Relaxed structures: Mn2CoIn

In Mn2CoIn, every Co atom was replaced by Fe, Rh or Ir. Each began in the structure of Mn2CoIn, and the atoms and the lattice relaxed within its symmetry.

Mn2CoIn (F-43m), spin-polarized, not the ground state, relaxed in AM05 (VASP):
{"group": "F-43m", "cell": {"a": 6.054}, "sites": [["Co", "4b", 0, 0, 0.5], ["In", "4c", 0.25, 0.25, 0.25], ["Mn", "4a", 0, 0, 0], ["Mn", "4d", 0.25, 0.25, 0.75]]}

Mn2CoIn (F-43m), spin-polarized, not the ground state, relaxed in mBEEF (VASP):
{"group": "F-43m", "cell": {"a": 6.167}, "sites": [["Co", "4b", 0, 0, 0.5], ["In", "4d", 0.25, 0.25, 0.75], ["Mn", "4a", 0, 0, 0], ["Mn", "4c", 0.25, 0.25, 0.25]]}

Mn2CoIn (F-43m), spin-polarized, not the ground state, relaxed in optB88-vdW (SIESTA):
{"group": "F-43m", "cell": {"a": 6.162}, "sites": [["Co", "4b", 0, 0, 0.5], ["In", "4c", 0.25, 0.25, 0.25], ["Mn", "4a", 0, 0, 0], ["Mn", "4d", 0.25, 0.25, 0.75]]}

Mn2FeIn (F-43m), spin-polarized, not the ground state, relaxed in AM05 (VASP):
{"group": "F-43m", "cell": {"a": 6.006}, "sites": [["Fe", "4b", 0, 0, 0.5], ["In", "4c", 0.25, 0.25, 0.25], ["Mn", "4a", 0, 0, 0], ["Mn", "4d", 0.25, 0.25, 0.75]]}

Mn2FeIn (F-43m), spin-polarized, not the ground state, relaxed in mBEEF (VASP):
{"group": "F-43m", "cell": {"a": 6.324}, "sites": [["Fe", "4b", 0, 0, 0.5], ["In", "4c", 0.25, 0.25, 0.25], ["Mn", "4a", 0, 0, 0], ["Mn", "4d", 0.25, 0.25, 0.75]]}

Mn2FeIn (F-43m), spin-polarized, not the ground state, relaxed in r2SCAN+rVV10 (our DFT code):
{"group": "F-43m", "cell": {"a": 6.267}, "sites": [["Fe", "4b", 0, 0, 0.5], ["In", "4c", 0.25, 0.25, 0.25], ["Mn", "4a", 0, 0, 0], ["Mn", "4d", 0.25, 0.25, 0.75]]}

Mn2FeIn (F-43m), spin-polarized, not the ground state, relaxed in HSE06 (our DFT code):
{"group": "F-43m", "cell": {"a": 6.515}, "sites": [["Fe", "4b", 0, 0, 0.5], ["In", "4c", 0.25, 0.25, 0.25], ["Mn", "4a", 0, 0, 0], ["Mn", "4d", 0.25, 0.25, 0.75]]}

Mn2RhIn (F-43m), spin-polarized, not the ground state, relaxed in PBEsol (our DFT code):
{"group": "F-43m", "cell": {"a": 6.22}, "sites": [["In", "4c", 0.25, 0.25, 0.25], ["Mn", "4a", 0, 0, 0], ["Mn", "4d", 0.25, 0.25, 0.75], ["Rh", "4b", 0, 0, 0.5]]}

Mn2RhIn (F-43m), spin-polarized, not the ground state, relaxed in AM05 (VASP):
{"group": "F-43m", "cell": {"a": 6.216}, "sites": [["In", "4c", 0.25, 0.25, 0.25], ["Mn", "4a", 0, 0, 0], ["Mn", "4d", 0.25, 0.25, 0.75], ["Rh", "4b", 0, 0, 0.5]]}

Mn2RhIn (F-43m), spin-polarized, not the ground state, relaxed in mBEEF (VASP):
{"group": "F-43m", "cell": {"a": 6.33}, "sites": [["In", "4c", 0.25, 0.25, 0.25], ["Mn", "4a", 0, 0, 0], ["Mn", "4d", 0.25, 0.25, 0.75], ["Rh", "4b", 0, 0, 0.5]]}

Mn2RhIn (F-43m), spin-polarized, not the ground state, relaxed in r2SCAN+rVV10 (our DFT code):
{"group": "F-43m", "cell": {"a": 6.304}, "sites": [["In", "4c", 0.25, 0.25, 0.25], ["Mn", "4a", 0, 0, 0], ["Mn", "4d", 0.25, 0.25, 0.75], ["Rh", "4b", 0, 0, 0.5]]}

Mn2RhIn (F-43m), spin-polarized, not the ground state, relaxed in HSE06 (our DFT code):
{"group": "F-43m", "cell": {"a": 6.394}, "sites": [["In", "4d", 0.25, 0.25, 0.75], ["Mn", "4a", 0, 0, 0], ["Mn", "4c", 0.25, 0.25, 0.25], ["Rh", "4b", 0, 0, 0.5]]}

Mn2IrIn (F-43m), spin-polarized, not the ground state, relaxed in r2SCAN (our DFT code):
{"group": "F-43m", "cell": {"a": 6.338}, "sites": [["In", "4c", 0.25, 0.25, 0.25], ["Ir", "4b", 0, 0, 0.5], ["Mn", "4a", 0, 0, 0], ["Mn", "4d", 0.25, 0.25, 0.75]]}

Mn2IrIn (F-43m), spin-polarized, not the ground state, relaxed in PBEsol (our DFT code):
{"group": "F-43m", "cell": {"a": 6.227}, "sites": [["In", "4d", 0.25, 0.25, 0.75], ["Ir", "4b", 0, 0, 0.5], ["Mn", "4a", 0, 0, 0], ["Mn", "4c", 0.25, 0.25, 0.25]]}

Mn2IrIn (F-43m), spin-polarized, not the ground state, relaxed in AM05 (VASP):
{"group": "F-43m", "cell": {"a": 6.221}, "sites": [["In", "4d", 0.25, 0.25, 0.75], ["Ir", "4b", 0, 0, 0.5], ["Mn", "4a", 0, 0, 0], ["Mn", "4c", 0.25, 0.25, 0.25]]}

Mn2IrIn (F-43m), spin-polarized, not the ground state, relaxed in mBEEF (VASP):
{"group": "F-43m", "cell": {"a": 6.314}, "sites": [["In", "4c", 0.25, 0.25, 0.25], ["Ir", "4b", 0, 0, 0.5], ["Mn", "4a", 0, 0, 0], ["Mn", "4d", 0.25, 0.25, 0.75]]}

Mn2IrIn (F-43m), spin-polarized, not the ground state, relaxed in r2SCAN+rVV10 (our DFT code):
{"group": "F-43m", "cell": {"a": 6.311}, "sites": [["In", "4c", 0.25, 0.25, 0.25], ["Ir", "4b", 0, 0, 0.5], ["Mn", "4a", 0, 0, 0], ["Mn", "4d", 0.25, 0.25, 0.75]]}

Mn2IrIn (F-43m), spin-polarized, not the ground state, relaxed in HSE06 (our DFT code):
{"group": "F-43m", "cell": {"a": 6.394}, "sites": [["In", "4d", 0.25, 0.25, 0.75], ["Ir", "4b", 0, 0, 0.5], ["Mn", "4a", 0, 0, 0], ["Mn", "4c", 0.25, 0.25, 0.25]]}

Mn2IrIn (F-43m), spin-polarized, not the ground state, relaxed in optB88-vdW (SIESTA):
{"group": "F-43m", "cell": {"a": 6.344}, "sites": [["In", "4c", 0.25, 0.25, 0.25], ["Ir", "4b", 0, 0, 0.5], ["Mn", "4a", 0, 0, 0], ["Mn", "4d", 0.25, 0.25, 0.75]]}

Mn2RhIn (F-43m), held on the lattice of Mn2CoIn, spin-polarized, relaxed in r2SCAN (our DFT code):
{"group": "F-43m", "cell": {"a": 6.171}, "sites": [["In", "4c", 0.25, 0.25, 0.25], ["Mn", "4a", 0, 0, 0], ["Mn", "4d", 0.25, 0.25, 0.75], ["Rh", "4b", 0, 0, 0.5]]}

Mn2RhIn (F-43m), held on the lattice of Mn2CoIn, spin-polarized, relaxed in PBEsol (our DFT code):
{"group": "F-43m", "cell": {"a": 6.053}, "sites": [["In", "4c", 0.25, 0.25, 0.25], ["Mn", "4a", 0, 0, 0], ["Mn", "4d", 0.25, 0.25, 0.75], ["Rh", "4b", 0, 0, 0.5]]}

Mn2RhIn (F-43m), held on the lattice of Mn2CoIn, spin-polarized, relaxed in AM05 (VASP):
{"group": "F-43m", "cell": {"a": 6.054}, "sites": [["In", "4c", 0.25, 0.25, 0.25], ["Mn", "4a", 0, 0, 0], ["Mn", "4d", 0.25, 0.25, 0.75], ["Rh", "4b", 0, 0, 0.5]]}

Mn2RhIn (F-43m), held on the lattice of Mn2CoIn, spin-polarized, relaxed in mBEEF (VASP):
{"group": "F-43m", "cell": {"a": 6.168}, "sites": [["In", "4d", 0.25, 0.25, 0.75], ["Mn", "4a", 0, 0, 0], ["Mn", "4c", 0.25, 0.25, 0.25], ["Rh", "4b", 0, 0, 0.5]]}

Mn2RhIn (F-43m), held on the lattice of Mn2CoIn, spin-polarized, relaxed in r2SCAN+rVV10 (our DFT code):
{"group": "F-43m", "cell": {"a": 6.136}, "sites": [["In", "4d", 0.25, 0.25, 0.75], ["Mn", "4a", 0, 0, 0], ["Mn", "4c", 0.25, 0.25, 0.25], ["Rh", "4b", 0, 0, 0.5]]}

Mn2RhIn (F-43m), held on the lattice of Mn2CoIn, spin-polarized, relaxed in HSE06 (our DFT code):
{"group": "F-43m", "cell": {"a": 6.477}, "sites": [["In", "4c", 0.25, 0.25, 0.25], ["Mn", "4a", 0, 0, 0], ["Mn", "4d", 0.25, 0.25, 0.75], ["Rh", "4b", 0, 0, 0.5]]}
